Relaxed structures from a DFT study of Zn on In's site in InAs (F-43m)

They can include metastable forms and reference structures, such as a clean host or a free molecule. Learned potentials proposed many of the starting structures, and made any amorphous part.

A periodic cell (As27In26Zn, charge -1), relaxed in r2SCAN+rVV10:
54
Lattice="9.1235 0 -9.1235 0 9.1235 -9.1235 9.1235 9.1235 0" pbc="T T T"
In 12.121 12.13 -18.216
In 15.241 15.243 -18.208
As 10.525 10.541 -16.844
As 16.811 16.822 -16.811
As 13.681 13.676 -16.743
In 12.119 9.173 -15.247
In 9.146 12.126 -15.249
In 15.196 12.172 -15.193
In 12.172 15.194 -15.199
In 18.208 15.245 -15.233
In 15.235 18.22 -15.237
As 10.643 7.606 -13.699
As 7.596 10.645 -13.695
As 13.688 10.617 -13.683
As 10.631 13.668 -13.695
As 16.741 13.675 -13.679
As 13.683 16.731 -13.685
In 12.163 6.096 -12.161
In 9.124 9.128 -12.171
In 6.09 12.173 -12.157
In 12.179 12.17 -12.172
In 15.202 15.196 -12.169
In 15.253 9.161 -12.117
In 18.224 12.125 -12.122
In 9.175 15.237 -12.132
In 12.139 18.225 -12.13
As 10.645 4.555 -10.648
As 7.599 7.601 -10.647
As 13.698 7.602 -10.643
As 10.645 10.646 -10.646
As 4.554 10.65 -10.645
As 7.608 13.702 -10.643
As 13.685 13.682 -10.629
As 10.562 16.824 -10.559
As 16.838 10.545 -10.532
In 15.243 12.128 -9.154
In 12.135 15.251 -9.153
In 9.123 6.077 -9.122
In 6.077 9.13 -9.121
In 12.172 9.126 -9.122
In 9.127 12.179 -9.12
Zn 9.122 18.223 -9.125
As 7.594 4.553 -7.603
As 4.549 7.61 -7.598
As 10.645 7.598 -7.601
As 7.602 10.646 -7.599
As 13.69 10.647 -7.601
As 10.643 13.705 -7.602
In 3.037 3.049 -6.084
In 6.087 6.097 -6.082
In 9.122 9.123 -6.07
As 4.562 4.567 -4.562
As 10.646 10.643 -4.554
As 7.607 7.598 -4.542

A periodic cell (As64In63Zn, charge -1), relaxed in r2SCAN+rVV10:
128
Lattice="-12.1647 0 12.1647 0 12.1647 12.1647 -12.1647 12.1647 0" pbc="T T T"
As -10.646 10.645 4.548
As -13.688 13.684 4.547
As -4.561 4.562 4.56
As -7.604 7.605 4.561
In -6.082 6.084 6.082
In -9.131 9.132 6.075
In -12.166 12.165 6.068
In -15.201 15.2 6.076
As -7.603 4.562 7.604
As -10.645 7.603 7.601
As -4.559 7.604 7.604
As -13.685 10.645 7.599
As -7.603 10.645 7.602
As -16.727 13.684 7.601
As -10.646 13.684 7.599
As -13.685 16.727 7.602
In -9.13 6.078 9.129
In -12.168 9.123 9.122
In -6.076 9.13 9.13
In -15.207 12.163 9.123
In -9.124 12.168 9.122
In -18.253 15.201 9.129
In -12.163 15.207 9.123
In -15.198 18.255 9.13
As -10.644 4.549 10.643
As -13.685 7.599 10.644
As -7.601 7.602 10.645
As -16.73 10.645 10.645
As -10.645 10.644 10.644
As -4.548 10.642 10.645
As -19.78 13.685 10.643
As -13.685 13.685 10.644
As -7.6 13.684 10.645
As -16.726 16.728 10.644
As -10.644 16.729 10.645
As -13.683 19.781 10.644
In -12.166 6.068 12.165
In -15.207 9.123 12.162
In -9.123 9.122 12.167
In -18.26 12.166 12.165
In -12.165 12.165 12.165
In -6.069 12.164 12.165
In -21.331 15.163 12.194
In -15.206 15.207 12.167
In -9.122 15.207 12.163
In -18.247 18.245 12.171
In -12.164 18.261 12.165
In -15.165 21.326 12.197
Zn -12.164 24.322 12.165
As -22.902 13.59 13.59
As -13.595 22.897 13.595
As -13.687 4.548 13.685
As -16.728 7.603 13.684
As -10.645 7.598 13.684
As -19.781 10.646 13.685
As -13.685 10.644 13.685
As -7.6 10.644 13.685
As -16.728 13.684 13.684
As -10.644 13.685 13.685
As -4.549 13.684 13.686
As -19.779 16.713 13.676
As -13.684 16.729 13.685
As -7.603 16.728 13.685
As -16.716 19.775 13.679
As -10.645 19.783 13.684
In -15.201 6.078 15.2
In -18.254 9.132 15.2
In -12.162 9.122 15.207
In -21.331 12.198 15.164
In -15.206 12.168 15.207
In -9.122 12.162 15.207
In -24.301 15.161 15.161
In -18.254 15.206 15.206
In -12.166 15.207 15.207
In -6.077 15.2 15.2
In -21.288 18.237 15.206
In -15.208 18.251 15.208
In -9.131 18.256 15.199
In -18.242 21.285 15.207
In -12.199 21.327 15.167
In -15.167 24.295 15.165
As -13.684 7.602 16.727
As -16.726 10.645 16.727
As -10.643 10.644 16.729
As -19.778 13.677 16.716
As -13.683 13.684 16.73
As -7.602 13.684 16.727
As -22.818 16.712 16.713
As -16.726 16.723 16.727
As -10.644 16.727 16.727
As -19.769 19.764 16.725
As -13.68 19.776 16.718
As -16.717 22.814 16.716
In -18.246 12.171 18.247
In -21.289 15.206 18.239
In -24.323 18.245 18.245
In -18.247 18.246 18.247
In -12.171 18.245 18.248
In -15.208 21.286 18.242
In -18.247 24.322 18.247
In -15.198 9.13 18.254
In -12.163 12.163 18.261
In -15.206 15.205 18.255
In -9.129 15.2 18.253
In -21.286 21.286 18.252
As -13.682 10.642 19.782
As -16.713 13.675 19.78
As -10.642 13.683 19.781
As -19.767 16.723 19.767
As -13.676 16.712 19.78
As -22.813 19.775 19.776
As -16.726 19.766 19.769
As -19.778 22.814 19.778
In -15.162 12.193 21.332
In -18.239 15.205 21.287
In -12.194 15.161 21.331
In -15.206 18.238 21.287
In -21.285 18.251 21.287
In -24.293 21.326 21.328
In -18.253 21.286 21.287
In -21.327 24.297 21.329
As -16.715 16.713 22.817
As -19.777 19.777 22.815
As -13.591 13.59 22.902
As -22.899 22.898 22.899
In -15.164 15.161 24.298
In -18.247 18.246 24.323
In -21.327 21.329 24.298

A periodic cell (As27In26Zn, net moment 1 μB), relaxed in HSE06:
54
Lattice="9.1235 0 -9.1235 0 9.1235 -9.1235 9.1235 9.1235 0" pbc="T T T"
In 12.129 12.143 -18.216
In 15.238 15.242 -18.205
As 10.55 10.552 -16.82
As 16.8 16.802 -16.789
As 13.683 13.674 -16.729
In 6.11 9.117 -15.227
In 12.131 9.172 -15.236
In 9.151 12.141 -15.242
In 15.203 12.175 -15.192
In 12.17 15.207 -15.199
In 18.22 15.245 -15.224
As 10.645 7.606 -13.69
As 7.601 10.648 -13.687
As 13.69 10.627 -13.679
As 10.64 13.673 -13.688
As 16.737 13.678 -13.675
As 13.686 16.728 -13.681
In 6.081 6.085 -12.163
In 12.17 6.109 -12.156
In 9.125 9.136 -12.167
In 12.177 12.175 -12.166
In 9.103 3.021 -12.122
In 3.022 9.118 -12.132
In 15.25 9.171 -12.119
In 9.169 15.242 -12.132
As 10.65 4.559 -10.644
As 7.602 7.603 -10.642
As 13.704 7.604 -10.635
As 4.561 10.65 -10.642
As 10.648 10.643 -10.64
As 7.612 13.699 -10.635
As 13.692 13.678 -10.631
As 10.583 16.802 -10.567
As 16.826 10.559 -10.542
In 6.121 3.02 -9.143
In 3.023 6.123 -9.145
In 9.124 6.087 -9.12
In 6.08 9.137 -9.117
In 12.175 9.132 -9.119
In 9.131 12.182 -9.116
Zn 9.124 18.229 -9.123
As 7.6 4.559 -7.595
As 4.558 7.607 -7.597
As 10.646 7.601 -7.599
As 7.608 10.645 -7.596
As 13.691 10.647 -7.596
As 10.648 13.698 -7.597
In 3.044 3.061 -6.077
In 6.091 6.109 -6.073
In 9.128 9.133 -6.068
As 4.567 4.57 -4.555
As 10.651 10.647 -4.551
As 7.613 7.604 -4.54
In 6.093 3.064 -3.031

A periodic cell (As27In26Zn, net moment 1 μB), relaxed in DD-RSH-CAM:
54
Lattice="9.1235 0 -9.1235 0 9.1235 -9.1235 9.1235 9.1235 0" pbc="T T T"
In 12.129 12.144 -18.216
In 15.236 15.24 -18.204
As 10.552 10.555 -16.818
As 16.793 16.798 -16.782
As 13.682 13.674 -16.728
In 6.107 9.117 -15.224
In 12.131 9.174 -15.235
In 9.151 12.141 -15.241
In 15.202 12.175 -15.192
In 12.17 15.207 -15.199
In 18.219 15.243 -15.222
As 10.646 7.605 -13.69
As 7.601 10.649 -13.687
As 13.69 10.626 -13.679
As 10.64 13.672 -13.689
As 16.737 13.678 -13.675
As 13.686 16.727 -13.681
In 6.081 6.085 -12.163
In 12.17 6.109 -12.157
In 9.125 9.135 -12.168
In 12.177 12.175 -12.166
In 9.103 3.022 -12.124
In 3.024 9.118 -12.134
In 15.25 9.172 -12.12
In 9.171 15.24 -12.133
As 10.651 4.56 -10.645
As 7.603 7.603 -10.642
As 13.705 7.604 -10.636
As 10.647 10.643 -10.64
As 4.561 10.651 -10.642
As 7.612 13.7 -10.636
As 13.692 13.678 -10.631
As 10.59 16.798 -10.573
As 16.823 10.564 -10.545
In 6.12 3.022 -9.143
In 3.025 6.121 -9.145
In 9.124 6.086 -9.12
In 6.08 9.137 -9.117
In 12.176 9.132 -9.12
In 9.131 12.182 -9.116
Zn 9.123 18.225 -9.123
As 7.599 4.559 -7.594
As 4.557 7.607 -7.596
As 10.646 7.601 -7.599
As 7.609 10.645 -7.596
As 13.691 10.648 -7.596
As 10.649 13.698 -7.596
In 3.044 3.061 -6.077
In 6.09 6.109 -6.073
In 9.128 9.132 -6.067
As 4.567 4.57 -4.555
As 10.651 10.648 -4.551
As 7.612 7.603 -4.539
In 6.093 3.065 -3.031

A periodic cell (As27In26Zn, charge -1), relaxed in HSE06:
54
Lattice="9.1235 0 -9.1235 0 9.1235 -9.1235 9.1235 9.1235 0" pbc="T T T"
In 12.126 12.132 -18.221
In 15.235 15.236 -18.211
As 10.545 10.556 -16.826
As 16.794 16.805 -16.793
As 13.681 13.676 -16.737
In 12.125 9.166 -15.243
In 9.146 12.13 -15.245
In 15.199 12.169 -15.196
In 12.169 15.196 -15.201
In 18.213 15.239 -15.23
In 15.231 18.225 -15.232
As 10.642 7.606 -13.696
As 7.598 10.648 -13.692
As 13.686 10.626 -13.684
As 10.633 13.674 -13.692
As 16.736 13.678 -13.679
As 13.685 16.727 -13.686
In 12.165 6.098 -12.162
In 9.123 9.128 -12.172
In 6.088 12.174 -12.159
In 12.174 12.169 -12.171
In 15.202 15.198 -12.166
In 15.247 9.161 -12.125
In 18.223 12.131 -12.126
In 9.165 15.235 -12.135
In 12.141 18.226 -12.136
As 10.647 4.559 -10.649
As 7.601 7.603 -10.644
As 13.697 7.605 -10.641
As 4.557 10.649 -10.647
As 10.644 10.644 -10.644
As 7.607 13.698 -10.642
As 13.688 13.679 -10.634
As 10.579 16.805 -10.573
As 16.819 10.562 -10.547
In 12.14 15.241 -9.152
In 9.123 6.076 -9.123
In 6.075 9.129 -9.122
In 12.171 9.125 -9.122
In 15.241 12.132 -9.147
In 9.126 12.177 -9.12
Zn 9.122 18.221 -9.124
As 7.597 4.559 -7.599
As 4.552 7.608 -7.601
As 10.643 7.599 -7.601
As 7.604 10.644 -7.601
As 13.688 10.647 -7.601
As 10.644 13.7 -7.602
In 3.039 3.049 -6.084
In 6.084 6.097 -6.08
In 9.125 9.125 -6.071
As 4.561 4.567 -4.56
As 10.648 10.648 -4.555
As 7.607 7.602 -4.548

A periodic cell (As27In26Zn, atomic moments summing to 0.6 μB), relaxed in HSE06:
54
Lattice="9.1235 0 -9.1235 0 9.1235 -9.1235 9.1235 9.1235 0" pbc="T T T"
In 12.129 12.143 -18.217
In 15.237 15.242 -18.206
As 10.55 10.552 -16.819
As 16.8 16.801 -16.789
As 13.682 13.674 -16.729
In 6.11 9.117 -15.227
In 12.131 9.172 -15.236
In 9.15 12.141 -15.242
In 15.203 12.175 -15.192
In 12.17 15.208 -15.199
In 18.22 15.245 -15.224
As 10.645 7.606 -13.689
As 7.601 10.647 -13.687
As 13.689 10.627 -13.679
As 10.64 13.673 -13.688
As 16.737 13.678 -13.675
As 13.687 16.727 -13.682
In 6.082 6.086 -12.162
In 12.17 6.109 -12.157
In 9.125 9.136 -12.167
In 12.177 12.175 -12.166
In 9.104 3.021 -12.122
In 3.022 9.118 -12.132
In 15.25 9.171 -12.119
In 9.169 15.241 -12.132
As 10.65 4.56 -10.644
As 7.604 7.603 -10.641
As 13.703 7.604 -10.635
As 4.562 10.649 -10.642
As 10.647 10.643 -10.639
As 7.612 13.698 -10.635
As 13.692 13.678 -10.631
As 10.583 16.802 -10.567
As 16.825 10.559 -10.542
In 6.121 3.02 -9.142
In 3.023 6.123 -9.144
In 9.125 6.086 -9.12
In 6.08 9.137 -9.117
In 12.175 9.133 -9.12
In 9.131 12.182 -9.115
Zn 9.124 18.229 -9.122
As 7.6 4.559 -7.595
As 4.558 7.607 -7.597
As 10.646 7.602 -7.599
As 7.608 10.644 -7.596
As 13.691 10.647 -7.596
As 10.648 13.697 -7.597
In 3.044 3.061 -6.076
In 6.09 6.11 -6.073
In 9.128 9.133 -6.068
As 4.567 4.57 -4.555
As 10.651 10.647 -4.55
As 7.613 7.604 -4.54
In 6.093 3.065 -3.031

A periodic cell (As27In26Zn, charge -1), relaxed in DD-RSH-CAM:
54
Lattice="9.1235 0 -9.1235 0 9.1235 -9.1235 9.1235 9.1235 0" pbc="T T T"
In 12.132 12.133 -18.218
In 15.236 15.237 -18.21
As 10.56 10.572 -16.809
As 16.788 16.797 -16.786
As 13.682 13.679 -16.74
In 12.13 9.163 -15.241
In 9.152 12.134 -15.238
In 15.198 12.171 -15.196
In 12.172 15.196 -15.198
In 18.214 15.237 -15.233
In 15.232 18.221 -15.231
As 10.646 7.603 -13.699
As 7.6 10.646 -13.694
As 13.685 10.626 -13.686
As 10.631 13.679 -13.688
As 16.739 13.68 -13.682
As 13.684 16.734 -13.685
In 12.164 6.093 -12.161
In 9.124 9.124 -12.174
In 6.089 12.169 -12.158
In 12.174 12.171 -12.172
In 15.2 15.197 -12.171
In 15.242 9.163 -12.128
In 18.22 12.135 -12.131
In 9.165 15.239 -12.133
In 12.138 18.219 -12.134
As 10.647 4.554 -10.646
As 7.601 7.598 -10.647
As 13.699 7.602 -10.644
As 4.554 10.646 -10.647
As 10.646 10.644 -10.646
As 16.806 10.577 -10.563
As 7.605 13.701 -10.644
As 13.687 13.681 -10.631
As 10.579 16.803 -10.574
In 12.137 15.239 -9.157
In 9.124 6.074 -9.122
In 6.075 9.124 -9.122
In 12.175 9.124 -9.123
Zn 18.239 9.119 -9.118
In 15.237 12.135 -9.149
In 9.125 12.175 -9.123
As 7.599 4.554 -7.599
As 4.549 7.603 -7.601
As 10.647 7.599 -7.6
As 7.601 10.645 -7.6
As 13.692 10.646 -7.599
As 10.644 13.699 -7.603
In 6.088 6.094 -6.082
In 9.124 9.123 -6.072
In 12.16 12.167 -6.084
As 4.563 4.565 -4.562
As 10.647 10.644 -4.551
As 7.604 7.603 -4.545

A periodic cell (As27In26Zn, atomic moments summing to 0.6 μB), relaxed in DD-RSH-CAM:
54
Lattice="9.1235 0 -9.1235 0 9.1235 -9.1235 9.1235 9.1235 0" pbc="T T T"
In 12.138 12.15 -18.214
In 15.235 15.243 -18.214
As 10.568 10.572 -16.799
As 16.784 16.787 -16.77
As 13.69 13.682 -16.727
In 6.105 9.121 -15.22
In 12.138 9.166 -15.233
In 9.156 12.153 -15.228
In 15.204 12.173 -15.194
In 12.169 15.208 -15.201
In 18.227 15.241 -15.224
As 10.65 7.605 -13.688
As 7.607 10.649 -13.685
As 13.688 10.63 -13.68
As 10.643 13.684 -13.677
As 16.736 13.684 -13.681
As 13.687 16.724 -13.681
In 6.084 6.086 -12.162
In 12.169 6.103 -12.157
In 9.128 9.132 -12.166
In 12.174 12.173 -12.165
In 3.026 9.12 -12.139
In 15.244 9.172 -12.125
In 18.221 12.151 -12.129
In 9.157 15.243 -12.134
As 10.651 4.556 -10.643
As 7.607 7.601 -10.639
As 13.7 7.606 -10.64
As 4.561 10.649 -10.638
As 10.648 10.642 -10.639
As 16.809 10.575 -10.556
As 7.608 13.694 -10.637
As 13.687 13.684 -10.635
As 10.604 16.784 -10.586
In 3.024 6.115 -9.141
In 9.127 6.081 -9.119
Zn 0.007 9.114 -9.12
In 6.08 9.132 -9.117
In 12.175 9.131 -9.12
In 9.127 12.178 -9.118
In 15.236 12.153 -9.145
As 7.602 4.556 -7.593
As 4.558 7.604 -7.595
As 10.646 7.602 -7.599
As 7.607 10.642 -7.596
As 13.692 10.648 -7.598
As 10.648 13.69 -7.596
In 3.043 3.055 -6.077
In 6.09 6.104 -6.075
In 9.127 9.132 -6.069
As 4.567 4.566 -4.555
As 7.606 7.608 -4.543
As 10.646 10.649 -4.55
In 6.091 3.057 -3.032
